Relaxed structures: Zn2SSe

In Zn2SSe, one Zn atom in 18 (next to 1 S and 3 Se) was replaced by Al, Cd or In. All runs used one cell of 36 atoms, in which the atoms and the lattice relaxed.

Al substituting for Zn (next to 1 S and 3 Se) in Zn2SSe (P3m1), 1 in 18, spin-polarized, relaxed in r2SCAN (VASP):
{"group": "R3m", "cell": {"a": 11.773, "c": 19.2}, "sites": [["Al", "3a", 0, 0, 0.892], ["S", "3a", 0, 0, 0.0104], ["S", "3a", 0, 0, 0.348], ["S", "3a", 0, 0, 0.6817], ["S", "18c", 0.0001, 0.3325, 0.3484], ["Se", "9b", 0.2197, 0.1098, 0.8478], ["Se", "9b", 0.2214, 0.1107, 0.1789], ["Se", "9b", 0.2222, 0.1111, 0.514], ["Zn", "3a", 0, 0, 0.2264], ["Zn", "3a", 0, 0, 0.5599], ["Zn", "9b", 0.2209, 0.4417, 0.7169], ["Zn", "9b", 0.2212, 0.1106, 0.3854], ["Zn", "9b", 0.2219, 0.1109, 0.7167], ["Zn", "18c", 0.0032, 0.3365, 0.8937]]}

Al substituting for Zn (next to 1 S and 3 Se) in Zn2SSe (P3m1), 1 in 18, spin-polarized, relaxed in PBEsol (VASP):
{"group": "R3m", "cell": {"a": 11.726, "c": 19.072}, "sites": [["Al", "3a", 0, 0, 0.892], ["S", "3a", 0, 0, 0.0118], ["S", "3a", 0, 0, 0.3483], ["S", "3a", 0, 0, 0.6821], ["S", "18c", 0.0001, 0.3326, 0.3486], ["Se", "9b", 0.2213, 0.1107, 0.179], ["Se", "9b", 0.2213, 0.1107, 0.8476], ["Se", "9b", 0.2218, 0.1109, 0.5138], ["Zn", "3a", 0, 0, 0.2267], ["Zn", "3a", 0, 0, 0.5602], ["Zn", "9b", 0.2208, 0.4416, 0.7167], ["Zn", "9b", 0.2213, 0.1107, 0.3849], ["Zn", "9b", 0.2219, 0.111, 0.7162], ["Zn", "18c", 0.0007, 0.3305, 0.2271]]}

Cd substituting for Zn (next to 1 S and 3 Se) in Zn2SSe (P3m1), 1 in 18, relaxed in r2SCAN (VASP):
{"group": "R3m", "cell": {"a": 11.755, "c": 19.328}, "sites": [["Cd", "3a", 0, 0, 0.2267], ["S", "3a", 0, 0, 0.0138], ["S", "3a", 0, 0, 0.3564], ["S", "3a", 0, 0, 0.681], ["S", "18c", 0.0001, 0.3322, 0.3471], ["Se", "9b", 0.2158, 0.4316, 0.8427], ["Se", "9b", 0.2218, 0.4436, 0.1815], ["Se", "9b", 0.2222, 0.4444, 0.513], ["Zn", "3a", 0, 0, 0.5597], ["Zn", "3a", 0, 0, 0.8925], ["Zn", "9b", 0.2213, 0.4426, 0.0544], ["Zn", "9b", 0.2214, 0.4428, 0.7162], ["Zn", "9b", 0.2221, 0.4443, 0.3852], ["Zn", "18c", 0.0013, 0.3337, 0.5597]]}

Cd substituting for Zn (next to 1 S and 3 Se) in Zn2SSe (P3m1), 1 in 18, relaxed in PBEsol (VASP):
{"group": "R3m", "cell": {"a": 11.687, "c": 19.219}, "sites": [["Cd", "3a", 0, 0, 0.8935], ["S", "3a", 0, 0, 0.023], ["S", "3a", 0, 0, 0.3478], ["S", "3a", 0, 0, 0.6805], ["S", "18c", 0.0001, 0.3324, 0.0139], ["Se", "9b", 0.2158, 0.4317, 0.5094], ["Se", "9b", 0.2218, 0.4437, 0.8479], ["Se", "9b", 0.2222, 0.1111, 0.5129], ["Zn", "3a", 0, 0, 0.2266], ["Zn", "3a", 0, 0, 0.5592], ["Zn", "9b", 0.2212, 0.4423, 0.7206], ["Zn", "9b", 0.2216, 0.4432, 0.3827], ["Zn", "9b", 0.2222, 0.4443, 0.0519], ["Zn", "18c", 0.0014, 0.3336, 0.2266]]}

In substituting for Zn (next to 1 S and 3 Se) in Zn2SSe (P3m1), 1 in 18, spin-polarized, relaxed in r2SCAN (VASP):
{"group": "R3m", "cell": {"a": 11.764, "c": 19.495}, "sites": [["In", "3a", 0, 0, 0.2301], ["S", "3a", 0, 0, 0.0123], ["S", "3a", 0, 0, 0.3652], ["S", "3a", 0, 0, 0.681], ["S", "18c", 0.0025, 0.3355, 0.0132], ["Se", "9b", 0.2145, 0.429, 0.8395], ["Se", "9b", 0.2212, 0.4425, 0.1829], ["Se", "9b", 0.2219, 0.4438, 0.5126], ["Zn", "3a", 0, 0, 0.5601], ["Zn", "3a", 0, 0, 0.8915], ["Zn", "9b", 0.2202, 0.4404, 0.0568], ["Zn", "9b", 0.221, 0.442, 0.7135], ["Zn", "9b", 0.222, 0.444, 0.3852], ["Zn", "18c", 0.0013, 0.3344, 0.5599]]}

In substituting for Zn (next to 1 S and 3 Se) in Zn2SSe (P3m1), 1 in 18, spin-polarized, relaxed in PBEsol (VASP):
{"group": "R3m", "cell": {"a": 11.735, "c": 19.291}, "sites": [["In", "3a", 0, 0, 0.893], ["S", "3a", 0, 0, 0.0268], ["S", "3a", 0, 0, 0.3476], ["S", "3a", 0, 0, 0.6807], ["S", "18c", 0.0003, 0.3321, 0.014], ["Se", "9b", 0.2132, 0.4264, 0.5082], ["Se", "9b", 0.2217, 0.4434, 0.8483], ["Se", "9b", 0.2218, 0.1109, 0.5129], ["Zn", "3a", 0, 0, 0.2264], ["Zn", "3a", 0, 0, 0.5594], ["Zn", "9b", 0.2202, 0.4404, 0.7213], ["Zn", "9b", 0.2212, 0.4424, 0.381], ["Zn", "9b", 0.2217, 0.1108, 0.385], ["Zn", "18c", 0.0004, 0.3363, 0.8937]]}
